ScGa2AlO6 (P-6m2)

The starting structure is that of YScO3 (P6_3/mmc), with half of the Sc replaced by Al and Y replaced by Ga in one ordered arrangement.

We optimised the atoms and lattice with plane-wave r2SCAN in our DFT code, keeping the symmetry. We then ran the hybrid HSE06 (VASP) on the result. For comparison we relaxed it with PBE (Quantum ESPRESSO).

Computing times, on virtual CPUs of a shared Intel Xeon (Granite Rapids) server
Method | k-points | One run
r2SCAN (our DFT code) | 10×10×2 | 67 s on 1 CPU
r2SCAN (VASP) | 10×10×2 | not given
PBE (Quantum ESPRESSO) | 10×10×2 | not given
r2SCAN+rVV10 (our DFT code) | 10×10×2 | 35 s on 1 CPU
HSE06 (VASP) | 6×6×1 | not given
One run is the wall time to compute the 10-atom cell from scratch, at fixed geometry with those k-points, plus any analysis of its bands, orbitals and charges, which differs between methods.

A machine-learned potential finds that this structure, once disturbed, distorts and gains at least 95 meV per atom.

Band gap (eV): r2SCAN gives 3.30, HSE06 gives 4.35, PBE gives 2.43
Formation energy (eV/atom): r2SCAN gives −2.621, PBE gives −2.365
Volume per atom (Å³): r2SCAN gives 10.55, PBE gives 10.92
Harmonic-mean electron mass (m_e): r2SCAN gives 0.304, PBE gives 0.277
Harmonic-mean hole mass (m_e): r2SCAN gives 0.80, PBE gives 0.70

In r2SCAN the gap is direct; the valence edge is mainly O p; the conduction edge is mainly Ga s and O s.

At 0 K, r2SCAN+rVV10 in our DFT code finds no imaginary vibration at the zone centre, though the machine-learned potential MACE-MPA-0 finds it unstable, with imaginary vibration in a supercell of 40 atoms (down to 78i cm⁻¹).

The crystal is hexagonal (P-6m2). Its primitive cell in POSCAR format:
ScGa2AlO6
1.0
3.2011 0 0
-1.6005 2.7722 0
0 0 11.8898
O Al Sc Ga
6 1 1 2
Direct
0.6667 0.3333 0.3188
0.6667 0.3333 0.6812
0 0 0.5
0 0 0
0.3333 0.6667 0.1595
0.3333 0.6667 0.8405
0.3333 0.6667 0
0.6667 0.3333 0.5
0 0 0.2383
0 0 0.7617

Sc has 5 O at 1.85 to 2.15 Å; Al has 5 O at 1.85 to 1.90 Å; Ga has 6 O at 2.07 to 2.08 Å.